Relaxed structures: In3AlPAs3

In In3AlPAs3, one Al atom in 4 was replaced by Cd, Sn or Pb. All runs used one cell of 32 atoms, in which the atoms and the lattice relaxed.

In3AlPAs3 (Pm), relaxed in r2SCAN:
{"group": "Pm", "cell": {"a": 7.272, "b": 4.208, "c": 7.29, "beta": 109.5}, "sites": [["Al", "1a", 0.6324, 0, 0.8785], ["As", "1a", 0.5056, 0, 0.5172], ["As", "1b", 0.0006, 0.5, 0.5003], ["As", "1b", 0.5101, 0.5, 0.9889], ["In", "1a", 0.1232, 0, 0.3679], ["In", "1b", 0.1211, 0.5, 0.8796], ["In", "1b", 0.6228, 0.5, 0.3731], ["P", "1a", 0.9842, 0, 0.9944]]}

Cd substituting for Al in In3AlPAs3 (Pm), 1 in 4, relaxed in r2SCAN:
32
Lattice="0 -8.4401 0 4.8696 -4.2201 6.915 -9.7193 0 6.9008" pbc="T T T"
In 0.002 -8.44 2.489
In 0.053 -4.22 2.562
As 2.418 -8.44 3.452
As -1.211 -6.331 3.457
As -4.856 -4.22 3.549
As -1.211 -2.109 3.457
As -4.891 -8.44 3.612
As 2.463 -4.22 3.606
Al -4.826 -4.22 6.038
Al -4.789 -8.44 6.089
Cd 2.509 -8.44 6.093
In -8.514 -6.335 6.09
In -1.262 -6.303 6.081
Al 2.452 -4.22 6.097
In -8.514 -2.105 6.09
In -1.262 -2.138 6.081
As -5.945 -6.332 6.808
P 4.753 -4.22 6.846
As -5.945 -2.108 6.808
As 1.25 -10.642 6.875
P -2.509 -8.44 6.87
As 1.25 -6.238 6.875
P -9.663 -4.22 6.931
P -2.576 -4.22 6.875
In -2.417 -8.44 9.441
In -6.087 -6.327 9.443
In -6.087 -2.113 9.443
In 1.207 -10.581 9.483
In 1.207 -6.3 9.483
In -2.44 -4.22 9.451
As -3.651 -10.541 10.379
As -3.651 -6.339 10.379

Cd substituting for Al in In3AlPAs3 (Pm), 1 in 4, relaxed in PBEsol:
32
Lattice="0 -8.4106 0 4.8514 -4.2053 6.8892 -9.6773 0 6.8713" pbc="T T T"
In 0.006 -8.411 2.479
In 0.055 -4.205 2.55
As -1.205 -6.309 3.443
As -1.205 -2.102 3.443
As 2.409 -8.411 3.458
As -4.832 -4.205 3.529
As -4.872 -8.411 3.593
As 2.456 -4.205 3.591
Al -4.804 -4.205 6.014
Al -4.764 -8.411 6.068
Cd 2.505 -8.411 6.075
In -8.481 -6.312 6.066
In -1.256 -6.28 6.059
Al 2.444 -4.205 6.08
In -8.481 -2.099 6.066
In -1.256 -2.131 6.059
As 1.251 -10.59 6.841
P -2.489 -8.411 6.843
As -5.924 -6.31 6.78
As 1.251 -6.231 6.841
P -2.557 -4.205 6.85
P 4.741 -4.205 6.822
As -5.924 -2.101 6.78
P -9.632 -4.205 6.898
In 1.203 -10.545 9.441
In -2.403 -8.411 9.402
In -6.064 -6.308 9.403
In 1.203 -6.276 9.441
In -2.429 -4.205 9.413
In -6.064 -2.103 9.403
As -3.637 -10.503 10.338
As -3.637 -6.318 10.338

Sn substituting for Al in In3AlPAs3 (Pm), 1 in 4, relaxed in r2SCAN:
32
Lattice="0 -8.5238 0 4.8713 -4.2619 6.892 -9.7629 0 6.9063" pbc="T T T"
In -0.019 -8.524 2.516
In -3.684 -6.427 2.63
In 0.023 -4.262 2.559
In -3.684 -2.096 2.63
As -1.209 -6.391 3.439
As -1.209 -2.133 3.439
As -4.87 -4.262 3.546
As -4.908 -8.524 3.618
As 2.456 -4.262 3.562
Al -4.864 -4.262 6.039
Al 2.509 -4.262 6.04
Al -4.82 -8.524 6.093
Sn 2.401 -8.524 6.116
In -8.541 -6.42 6.067
In -1.327 -6.357 6.057
In -1.327 -2.166 6.057
In -8.541 -2.104 6.067
As -5.976 -6.395 6.812
P 4.782 -4.262 6.836
As -5.976 -2.129 6.812
As 1.215 -10.856 6.879
P -2.526 -8.524 6.853
As 1.215 -6.192 6.879
P -9.717 -4.262 6.893
P -2.607 -4.262 6.863
In -2.435 -8.524 9.429
In -2.455 -4.262 9.441
In -6.09 -6.362 9.454
In -6.09 -2.162 9.454
As -3.648 -10.648 10.342
As -7.308 -8.524 10.333
As -3.648 -6.399 10.342

Sn substituting for Al in In3AlPAs3 (Pm), 1 in 4, relaxed in PBEsol:
32
Lattice="0 -8.4949 0 4.8548 -4.2475 6.8681 -9.7256 0 6.8794" pbc="T T T"
In -0.016 -8.495 2.509
In 0.02 -4.247 2.545
In -3.67 -6.405 2.619
In -3.67 -2.09 2.619
As -1.204 -6.369 3.426
As -1.204 -2.125 3.426
As -4.851 -4.247 3.531
As 2.445 -4.247 3.545
As -4.891 -8.495 3.602
In -8.511 -6.397 6.045
In -1.324 -6.337 6.035
Al -4.846 -4.247 6.02
Al 2.51 -4.247 6.018
In -1.324 -2.158 6.035
In -8.511 -2.098 6.045
Al -4.8 -8.495 6.075
Sn 2.392 -8.495 6.097
P -2.51 -8.495 6.829
As -5.957 -6.374 6.787
P -2.591 -4.247 6.839
P 4.776 -4.247 6.816
As -5.957 -2.121 6.787
As 1.21 -10.815 6.854
As 1.21 -6.175 6.854
P -9.683 -4.247 6.864
In -2.423 -8.495 9.391
In -6.066 -6.34 9.417
In -2.444 -4.247 9.404
In -6.066 -2.155 9.417
As -3.632 -10.611 10.304
As -7.276 -8.495 10.296
As -3.632 -6.378 10.304

Pb substituting for Al in In3AlPAs3 (Pm), 1 in 4, relaxed in r2SCAN:
32
Lattice="0 -8.5082 0 4.8904 -4.2541 6.9208 -9.7922 0 6.9289" pbc="T T T"
In -0.027 -8.508 2.5
In 0.047 -4.254 2.585
In -3.695 -6.426 2.653
In -3.695 -2.082 2.653
As -1.213 -6.379 3.454
As -1.213 -2.129 3.454
As -4.887 -4.254 3.551
As 2.479 -4.254 3.587
As -4.935 -8.508 3.651
Al -4.879 -4.254 6.045
Al -4.822 -8.508 6.121
Pb 2.407 -8.508 6.136
In -8.546 -6.41 6.091
In -1.344 -6.337 6.076
Al 2.521 -4.254 6.06
In -1.344 -2.171 6.076
In -8.546 -2.098 6.091
As -5.98 -6.383 6.827
P 4.796 -4.254 6.85
As -5.98 -2.125 6.827
As 1.169 -10.9 6.942
P -2.528 -8.508 6.883
As 1.169 -6.116 6.942
P -2.635 -4.254 6.892
P -9.656 -4.254 6.958
In -2.439 -8.508 9.465
In -6.099 -6.346 9.468
In -2.464 -4.254 9.48
In -6.099 -2.162 9.468
As -7.338 -8.508 10.275
As -3.662 -10.626 10.388
As -3.662 -6.39 10.388

Pb substituting for Al in In3AlPAs3 (Pm), 1 in 4, relaxed in PBEsol:
32
Lattice="0 -8.4774 0 4.8731 -4.2387 6.8964 -9.7541 0 6.9019" pbc="T T T"
In -0.021 -8.477 2.493
In -3.681 -6.405 2.642
In 0.043 -4.239 2.569
In -3.681 -2.073 2.642
As -1.207 -6.357 3.44
As -1.207 -2.121 3.44
As -4.865 -4.239 3.534
As -4.919 -8.477 3.637
As 2.468 -4.239 3.566
Al -4.861 -4.239 6.023
Al 2.526 -4.239 6.035
Al -4.801 -8.477 6.104
Pb 2.39 -8.477 6.122
In -8.516 -6.384 6.068
In -1.339 -6.313 6.054
In -1.339 -2.164 6.054
In -8.516 -2.093 6.068
As -5.961 -6.36 6.802
P 4.791 -4.239 6.829
As -5.961 -2.118 6.802
As 1.165 -10.863 6.916
P -2.51 -8.477 6.858
As 1.165 -6.092 6.916
P -9.631 -4.239 6.925
P -2.62 -4.239 6.869
In -2.425 -8.477 9.426
In -6.075 -6.324 9.431
In -2.454 -4.239 9.442
In -6.075 -2.153 9.431
As -7.306 -8.477 10.249
As -3.646 -10.586 10.349
As -3.646 -6.368 10.349
